Relaxed structures: TiSn2S3Se3

Biaxial strain was applied to TiSn2S3Se3 in the (0001) plane. Positive strain is tensile. The atoms and the rest of the lattice relaxed, so that the only stress is the imposed one.

TiSn2S3Se3 (P3m1), relaxed in vdW-DF (SIESTA):
{"group": "P3m1", "cell": {"a": 3.779, "c": 18.983}, "sites": [["S", "1b", "1/3", "2/3", 0.0838], ["S", "1c", "2/3", "1/3", 0.5805], ["S", "1c", "2/3", "1/3", 0.9248], ["Se", "1b", "1/3", "2/3", 0.4108], ["Se", "1b", "1/3", "2/3", 0.7488], ["Se", "1c", "2/3", "1/3", 0.2541], ["Sn", "1a", 0, 0, 0.0043], ["Sn", "1a", 0, 0, 0.6605], ["Ti", "1a", 0, 0, 0.3325]]}

TiSn2S3Se3 (P3m1), -0.8% biaxial strain in the (0001) plane, relaxed in r2SCAN+D3(BJ) (VASP):
{"group": "P3m1", "cell": {"a": 3.626, "c": 18.159}, "sites": [["S", "1b", "1/3", "2/3", 0.0849], ["S", "1c", "2/3", "1/3", 0.5795], ["S", "1c", "2/3", "1/3", 0.9225], ["Se", "1b", "1/3", "2/3", 0.4143], ["Se", "1b", "1/3", "2/3", 0.751], ["Se", "1c", "2/3", "1/3", 0.2506], ["Sn", "1a", 0, 0, 0.0038], ["Sn", "1a", 0, 0, 0.6611], ["Ti", "1a", 0, 0, 0.3325]]}

TiSn2S3Se3 (P3m1), -0.8% biaxial strain in the (0001) plane, relaxed in rev-vdW-DF2 (Quantum ESPRESSO):
{"group": "P3m1", "cell": {"a": 3.645, "c": 18.023}, "sites": [["S", "1b", "1/3", "2/3", 0.0877], ["S", "1c", "2/3", "1/3", 0.5765], ["S", "1c", "2/3", "1/3", 0.9205], ["Se", "1b", "1/3", "2/3", 0.4152], ["Se", "1b", "1/3", "2/3", 0.7524], ["Se", "1c", "2/3", "1/3", 0.2503], ["Sn", "1a", 0, 0, 0.0041], ["Sn", "1a", 0, 0, 0.6605], ["Ti", "1a", 0, 0, 0.3328]]}

TiSn2S3Se3 (P3m1), -0.8% biaxial strain in the (0001) plane, relaxed in vdW-DF (SIESTA):
{"group": "P3m1", "cell": {"a": 3.749, "c": 19.108}, "sites": [["S", "1b", "1/3", "2/3", 0.0837], ["S", "1c", "2/3", "1/3", 0.5805], ["S", "1c", "2/3", "1/3", 0.9247], ["Se", "1b", "1/3", "2/3", 0.4111], ["Se", "1b", "1/3", "2/3", 0.7486], ["Se", "1c", "2/3", "1/3", 0.2541], ["Sn", "1a", 0, 0, 0.0043], ["Sn", "1a", 0, 0, 0.6604], ["Ti", "1a", 0, 0, 0.3327]]}

TiSn2S3Se3 (P3m1), -1.6% biaxial strain in the (0001) plane, relaxed in r2SCAN+D3(BJ) (VASP):
{"group": "P3m1", "cell": {"a": 3.597, "c": 18.258}, "sites": [["S", "1b", "1/3", "2/3", 0.0849], ["S", "1c", "2/3", "1/3", 0.5795], ["S", "1c", "2/3", "1/3", 0.9223], ["Se", "1b", "1/3", "2/3", 0.4145], ["Se", "1b", "1/3", "2/3", 0.7511], ["Se", "1c", "2/3", "1/3", 0.2504], ["Sn", "1a", 0, 0, 0.0037], ["Sn", "1a", 0, 0, 0.6612], ["Ti", "1a", 0, 0, 0.3325]]}

TiSn2S3Se3 (P3m1), -1.6% biaxial strain in the (0001) plane, relaxed in rev-vdW-DF2 (Quantum ESPRESSO):
{"group": "P3m1", "cell": {"a": 3.616, "c": 18.131}, "sites": [["S", "1b", "1/3", "2/3", 0.0877], ["S", "1c", "2/3", "1/3", 0.5767], ["S", "1c", "2/3", "1/3", 0.9204], ["Se", "1b", "1/3", "2/3", 0.4153], ["Se", "1b", "1/3", "2/3", 0.7526], ["Se", "1c", "2/3", "1/3", 0.25], ["Sn", "1a", 0, 0, 0.0041], ["Sn", "1a", 0, 0, 0.6607], ["Ti", "1a", 0, 0, 0.3327]]}

TiSn2S3Se3 (P3m1), -1.6% biaxial strain in the (0001) plane, relaxed in vdW-DF (SIESTA):
{"group": "P3m1", "cell": {"a": 3.719, "c": 19.224}, "sites": [["S", "1b", "1/3", "2/3", 0.0837], ["S", "1c", "2/3", "1/3", 0.5807], ["S", "1c", "2/3", "1/3", 0.9248], ["Se", "1b", "1/3", "2/3", 0.411], ["Se", "1b", "1/3", "2/3", 0.7488], ["Se", "1c", "2/3", "1/3", 0.2536], ["Sn", "1a", 0, 0, 0.0043], ["Sn", "1a", 0, 0, 0.6606], ["Ti", "1a", 0, 0, 0.3324]]}

TiSn2S3Se3 (P3m1), -2.4% biaxial strain in the (0001) plane, relaxed in r2SCAN+D3(BJ) (VASP):
{"group": "P3m1", "cell": {"a": 3.568, "c": 18.351}, "sites": [["S", "1b", "1/3", "2/3", 0.0849], ["S", "1c", "2/3", "1/3", 0.5795], ["S", "1c", "2/3", "1/3", 0.922], ["Se", "1b", "1/3", "2/3", 0.4148], ["Se", "1b", "1/3", "2/3", 0.7513], ["Se", "1c", "2/3", "1/3", 0.2501], ["Sn", "1a", 0, 0, 0.0035], ["Sn", "1a", 0, 0, 0.6613], ["Ti", "1a", 0, 0, 0.3325]]}

TiSn2S3Se3 (P3m1), -2.4% biaxial strain in the (0001) plane, relaxed in rev-vdW-DF2 (Quantum ESPRESSO):
{"group": "P3m1", "cell": {"a": 3.586, "c": 18.243}, "sites": [["S", "1b", "1/3", "2/3", 0.0877], ["S", "1c", "2/3", "1/3", 0.5765], ["S", "1c", "2/3", "1/3", 0.9203], ["Se", "1b", "1/3", "2/3", 0.4157], ["Se", "1b", "1/3", "2/3", 0.7523], ["Se", "1c", "2/3", "1/3", 0.2501], ["Sn", "1a", 0, 0, 0.004], ["Sn", "1a", 0, 0, 0.6605], ["Ti", "1a", 0, 0, 0.3329]]}

TiSn2S3Se3 (P3m1), -2.4% biaxial strain in the (0001) plane, relaxed in vdW-DF (SIESTA):
{"group": "P3m1", "cell": {"a": 3.688, "c": 19.344}, "sites": [["S", "1b", "1/3", "2/3", 0.0837], ["S", "1c", "2/3", "1/3", 0.5808], ["S", "1c", "2/3", "1/3", 0.9247], ["Se", "1b", "1/3", "2/3", 0.4112], ["Se", "1b", "1/3", "2/3", 0.7488], ["Se", "1c", "2/3", "1/3", 0.2534], ["Sn", "1a", 0, 0, 0.0043], ["Sn", "1a", 0, 0, 0.6607], ["Ti", "1a", 0, 0, 0.3324]]}

TiSn2S3Se3 (P3m1), -2.4% biaxial strain in the (0001) plane, other dimensions held, relaxed in r2SCAN+D3(BJ) (VASP):
{"group": "P3m1", "cell": {"a": 3.568, "c": 18.063}, "sites": [["S", "1b", "1/3", "2/3", 0.0859], ["S", "1c", "2/3", "1/3", 0.5785], ["S", "1c", "2/3", "1/3", 0.9208], ["Se", "1b", "1/3", "2/3", 0.4159], ["Se", "1b", "1/3", "2/3", 0.7527], ["Se", "1c", "2/3", "1/3", 0.249], ["Sn", "1a", 0, 0, 0.0034], ["Sn", "1a", 0, 0, 0.6614], ["Ti", "1a", 0, 0, 0.3325]]}

TiSn2S3Se3 (P3m1), -2.4% biaxial strain in the (0001) plane, other dimensions held, relaxed in rev-vdW-DF2 (Quantum ESPRESSO):
{"group": "P3m1", "cell": {"a": 3.586, "c": 17.903}, "sites": [["S", "1b", "1/3", "2/3", 0.0889], ["S", "1c", "2/3", "1/3", 0.5754], ["S", "1c", "2/3", "1/3", 0.9187], ["Se", "1b", "1/3", "2/3", 0.4169], ["Se", "1b", "1/3", "2/3", 0.7542], ["Se", "1c", "2/3", "1/3", 0.2486], ["Sn", "1a", 0, 0, 0.0039], ["Sn", "1a", 0, 0, 0.6608], ["Ti", "1a", 0, 0, 0.3328]]}

TiSn2S3Se3 (P3m1), -2.4% biaxial strain in the (0001) plane, other dimensions held, relaxed in vdW-DF (SIESTA):
{"group": "P3m1", "cell": {"a": 3.688, "c": 18.988}, "sites": [["S", "1b", "1/3", "2/3", 0.0848], ["S", "1c", "2/3", "1/3", 0.5794], ["S", "1c", "2/3", "1/3", 0.923], ["Se", "1b", "1/3", "2/3", 0.4128], ["Se", "1b", "1/3", "2/3", 0.7503], ["Se", "1c", "2/3", "1/3", 0.2524], ["Sn", "1a", 0, 0, 0.0039], ["Sn", "1a", 0, 0, 0.6607], ["Ti", "1a", 0, 0, 0.3327]]}
